Relaxed structures: NiCuZnAl

In NiCuZnAl, one Al atom in 8 was replaced by Sn or Pb. All runs used one cell of 32 atoms, in which the atoms and the lattice relaxed.

Sn substituting for Al in NiCuZnAl (P4mm), 1 in 8, relaxed in r2SCAN:
{"group": "I4mm", "cell": {"a": 8.282, "c": 11.573}, "sites": [["Al", "2a", 0, 0, 0.8857], ["Al", "4b", 0, 0.5, 0.3887], ["Al", "8c", 0.2463, 0.2463, 0.8875], ["Cu", "8d", 0, 0.2533, 0.7554], ["Cu", "8d", 0, 0.2621, 0.2514], ["Ni", "8d", 0, 0.2483, 0.0021], ["Ni", "8d", 0, 0.2549, 0.5032], ["Sn", "2a", 0, 0, 0.3809], ["Zn", "2a", 0, 0, 0.1258], ["Zn", "2a", 0, 0, 0.6315], ["Zn", "4b", 0, 0.5, 0.1239], ["Zn", "8c", 0.2492, 0.2492, 0.6267]]}

Sn substituting for Al in NiCuZnAl (P4mm), 1 in 8, relaxed in PBEsol:
{"group": "I4mm", "cell": {"a": 8.281, "c": 11.5}, "sites": [["Al", "2a", 0, 0, 0.8854], ["Al", "4b", 0, 0.5, 0.3887], ["Al", "8c", 0.2464, 0.2464, 0.8873], ["Cu", "8d", 0, 0.2538, 0.755], ["Cu", "8d", 0, 0.2622, 0.2512], ["Ni", "8d", 0, 0.2482, 0.0023], ["Ni", "8d", 0, 0.2545, 0.5036], ["Sn", "2a", 0, 0, 0.3806], ["Zn", "2a", 0, 0, 0.1261], ["Zn", "2a", 0, 0, 0.6319], ["Zn", "4b", 0, 0.5, 0.1239], ["Zn", "8c", 0.2493, 0.2493, 0.6269]]}

Pb substituting for Al in NiCuZnAl (P4mm), 1 in 8, relaxed in r2SCAN:
{"group": "I4mm", "cell": {"a": 8.315, "c": 11.597}, "sites": [["Al", "2a", 0, 0, 0.8853], ["Al", "4b", 0, 0.5, 0.3895], ["Al", "8c", 0.2448, 0.2448, 0.888], ["Cu", "8d", 0, 0.2544, 0.7553], ["Cu", "8d", 0, 0.2678, 0.2497], ["Ni", "8d", 0, 0.2477, 0.0025], ["Ni", "8d", 0, 0.2577, 0.5049], ["Pb", "2a", 0, 0, 0.3783], ["Zn", "2a", 0, 0, 0.1242], ["Zn", "2a", 0, 0, 0.6332], ["Zn", "4b", 0, 0.5, 0.1226], ["Zn", "8c", 0.2491, 0.2491, 0.6268]]}

Pb substituting for Al in NiCuZnAl (P4mm), 1 in 8, relaxed in PBEsol:
{"group": "I4mm", "cell": {"a": 8.312, "c": 11.531}, "sites": [["Al", "2a", 0, 0, 0.885], ["Al", "4b", 0, 0.5, 0.3894], ["Al", "8c", 0.2452, 0.2452, 0.8878], ["Cu", "8d", 0, 0.2549, 0.755], ["Cu", "8d", 0, 0.2678, 0.2495], ["Ni", "8d", 0, 0.2477, 0.0026], ["Ni", "8d", 0, 0.2572, 0.5053], ["Pb", "2a", 0, 0, 0.3781], ["Zn", "2a", 0, 0, 0.1246], ["Zn", "2a", 0, 0, 0.6335], ["Zn", "4b", 0, 0.5, 0.1226], ["Zn", "8c", 0.2493, 0.2493, 0.627]]}
